Relaxed structures: SrMg5

In SrMg5, every Mg atom was replaced by Al, Zn or In. Each began in the structure of SrMg5, and the atoms and the lattice relaxed within its symmetry.

SrMg5 (F-43m), relaxed in LDA (Quantum ESPRESSO):
{"group": "F-43m", "cell": {"a": 8.502}, "sites": [["Mg", "4c", 0.25, 0.25, 0.25], ["Mg", "16e", 0.1245, 0.1245, 0.6245], ["Sr", "4a", 0, 0, 0]]}

SrMg5 (F-43m), relaxed in r2SCAN (our DFT code):
{"group": "F-43m", "cell": {"a": 8.687}, "sites": [["Mg", "4c", 0.25, 0.25, 0.25], ["Mg", "16e", 0.1246, 0.1246, 0.6246], ["Sr", "4a", 0, 0, 0]]}

SrAl5 (F-43m), unstable to distortion according to a learned potential, relaxed in PBEsol (our DFT code):
{"group": "F-43m", "cell": {"a": 7.901}, "sites": [["Al", "4c", 0.25, 0.25, 0.25], ["Al", "16e", 0.1243, 0.1243, 0.6243], ["Sr", "4a", 0, 0, 0]]}

SrAl5 (F-43m), unstable to distortion according to a learned potential, relaxed in LDA (Quantum ESPRESSO):
{"group": "F-43m", "cell": {"a": 7.83}, "sites": [["Al", "4c", 0.25, 0.25, 0.25], ["Al", "16e", 0.1244, 0.1244, 0.6244], ["Sr", "4a", 0, 0, 0]]}

SrAl5 (F-43m), unstable to distortion according to a learned potential, relaxed in r2SCAN (our DFT code):
{"group": "F-43m", "cell": {"a": 7.932}, "sites": [["Al", "4c", 0.25, 0.25, 0.25], ["Al", "16e", 0.1242, 0.1242, 0.6242], ["Sr", "4a", 0, 0, 0]]}

SrIn5 (F-43m), relaxed in LDA (Quantum ESPRESSO):
{"group": "F-43m", "cell": {"a": 8.596}, "sites": [["In", "4c", 0.25, 0.25, 0.25], ["In", "16e", 0.1245, 0.1245, 0.6245], ["Sr", "4a", 0, 0, 0]]}

SrAl5 (F-43m), held on the lattice of SrMg5, relaxed in PBEsol (our DFT code):
{"group": "F-43m", "cell": {"a": 8.631}, "sites": [["Al", "4c", 0.25, 0.25, 0.25], ["Al", "16e", 0.1234, 0.1234, 0.6234], ["Sr", "4a", 0, 0, 0]]}

SrAl5 (F-43m), held on the lattice of SrMg5, relaxed in LDA (Quantum ESPRESSO):
{"group": "F-43m", "cell": {"a": 8.502}, "sites": [["Al", "4c", 0.25, 0.25, 0.25], ["Al", "16e", 0.1236, 0.1236, 0.6236], ["Sr", "4a", 0, 0, 0]]}

SrAl5 (F-43m), held on the lattice of SrMg5, relaxed in r2SCAN (our DFT code):
{"group": "F-43m", "cell": {"a": 8.687}, "sites": [["Al", "4c", 0.25, 0.25, 0.25], ["Al", "16e", 0.123, 0.123, 0.623], ["Sr", "4a", 0, 0, 0]]}
